Relaxed structures: In2GaAl2N5

In In2GaAl2N5, every Ga atom was replaced by B or Sc. Each began in the structure of In2GaAl2N5, and the atoms and the lattice relaxed within its symmetry.

In2ScAl2N5 (R3m), held on the lattice of In2GaAl2N5, relaxed in PBE (Quantum ESPRESSO):
{"group": "R3m", "cell": {"a": 3.307, "c": 41.051}, "sites": [["Al", "3a", 0, 0, 0.0006], ["Al", "3a", 0, 0, 0.7994], ["In", "3a", 0, 0, 0.3998], ["In", "3a", 0, 0, 0.6009], ["N", "3a", 0, 0, 0.1465], ["N", "3a", 0, 0, 0.3468], ["N", "3a", 0, 0, 0.5486], ["N", "3a", 0, 0, 0.7543], ["N", "3a", 0, 0, 0.9554], ["Sc", "3a", 0, 0, 0.1977]]}
